Relaxed structures: LaGaO3

Films of LaGaO3 with (100) faces were cut to different thicknesses. Each has the bulk's composition, and bare surfaces. The in-plane lattice was held at the bulk's, and all atoms relaxed.

The (100) surface of LaGaO3 (Pnma), 5.5 Å film, relaxed in PBEsol (Quantum ESPRESSO):
20
Lattice="7.7721 0 0 0 5.5042 0 0 0 18.162" pbc="T T F"
O 4.022 1.62 6.761
O 7.636 1.62 6.761
La 1.943 2.574 7.263
La 5.829 2.69 7.82
O 5.829 5.099 7.803
Ga 3.976 0.156 7.926
Ga 7.682 0.156 7.926
O 1.943 0.357 7.922
O 0.317 3.872 8.546
O 3.57 3.872 8.546
O 4.203 1.12 9.616
O 7.456 1.12 9.616
Ga 0.09 2.908 10.236
Ga 3.796 2.908 10.236
O 5.829 3.109 10.24
La 1.943 5.442 10.342
O 1.943 2.347 10.359
La 5.829 5.326 10.899
O 0.136 4.372 11.401
O 3.75 4.372 11.401

The (100) surface of LaGaO3 (Pnma), 8.3 Å film, relaxed in PBEsol (Quantum ESPRESSO):
30
Lattice="7.7721 0 0 0 5.5042 0 0 0 20.9126" pbc="T T F"
O 3.996 1.739 6.742
O 7.663 1.739 6.742
La 1.943 2.637 7.457
O 5.829 5.083 7.542
O 1.943 0.222 7.709
Ga 3.991 0.154 7.758
Ga 7.667 0.154 7.758
La 5.829 2.725 7.835
O 0.243 3.951 8.723
O 3.643 3.951 8.723
O 4.191 1.161 9.408
O 7.467 1.161 9.408
La 1.943 5.429 10.142
O 1.943 2.377 10.396
Ga 0 2.752 10.456
Ga 3.886 2.752 10.456
O 5.829 3.127 10.517
La 5.829 0.075 10.771
O 0.305 4.343 11.504
O 3.581 4.343 11.504
O 4.129 1.553 12.189
O 7.529 1.553 12.189
La 1.943 2.779 13.078
O 5.829 5.282 13.203
Ga 0.105 5.35 13.155
Ga 3.781 5.35 13.155
O 1.943 0.421 13.371
La 5.829 2.867 13.456
O 0.109 3.765 14.171
O 3.777 3.765 14.171

The (100) surface of LaGaO3 (Pnma), 11.0 Å film, relaxed in PBEsol (Quantum ESPRESSO):
40
Lattice="7.7721 0 0 0 5.5042 0 0 0 23.6632" pbc="T T F"
O 3.989 1.715 6.725
O 7.669 1.715 6.725
La 1.943 2.612 7.451
O 5.829 5.064 7.551
O 1.943 0.208 7.723
Ga 3.98 0.137 7.76
Ga 7.678 0.137 7.76
La 5.829 2.699 7.799
O 0.263 3.933 8.731
O 3.623 3.933 8.731
O 4.18 1.133 9.397
O 7.478 1.133 9.397
La 1.943 5.407 10.188
O 1.943 2.38 10.409
Ga 3.91 2.765 10.416
Ga 7.749 2.765 10.416
O 5.829 3.142 10.365
La 5.829 0.013 10.736
O 0.284 4.323 11.577
O 3.602 4.323 11.577
O 4.17 1.571 12.086
O 7.488 1.571 12.086
La 1.943 2.765 12.927
Ga 0.024 0.013 13.247
Ga 3.862 0.013 13.247
O 1.943 0.39 13.298
O 5.829 5.133 13.254
La 5.829 2.655 13.475
O 0.294 3.885 14.266
O 3.592 3.885 14.266
O 4.149 1.181 14.933
O 7.509 1.181 14.933
Ga 0.094 2.889 15.904
Ga 3.792 2.889 15.904
O 5.829 2.96 15.94
La 1.943 5.451 15.864
O 1.943 2.312 16.112
La 5.829 5.365 16.212
O 0.103 4.467 16.938
O 3.783 4.467 16.938
